Relaxed structures: MnFeTe2

Films of MnFeTe2 with (11-20) faces were cut to different thicknesses. Each has the bulk's composition, and bare surfaces. The in-plane lattice was held at the bulk's, and all atoms relaxed.

The (11-20) surface of MnFeTe2 (P-3m1), 4.1 Å film, spin-polarized, relaxed in PBEsol (VASP):
8
Lattice="5.2124 0 0 0 7.0495 0 0 0 15.0342" pbc="T T F"
Te 3.993 1.762 6.073
Te 1.22 5.287 6.073
Fe 0 0 7.517
Mn 2.606 0 7.517
Fe 0 3.525 7.517
Mn 2.606 3.525 7.517
Te 1.22 1.762 8.962
Te 3.993 5.287 8.962

The (11-20) surface of MnFeTe2 (P-3m1), 6.1 Å film, spin-polarized, relaxed in PBEsol (VASP):
12
Lattice="5.2124 0 0 0 7.0495 0 0 0 17.0684" pbc="T T F"
Te 4.061 1.302 6.467
Te 1.152 5.747 6.467
Mn 2.606 3.525 6.702
Fe 0 3.525 6.899
Fe 0 0 8.534
Mn 2.606 0 8.534
Te 1.228 2.191 8.534
Te 3.984 4.858 8.534
Fe 0 3.525 10.169
Mn 2.606 3.525 10.367
Te 4.061 1.302 10.602
Te 1.152 5.747 10.602
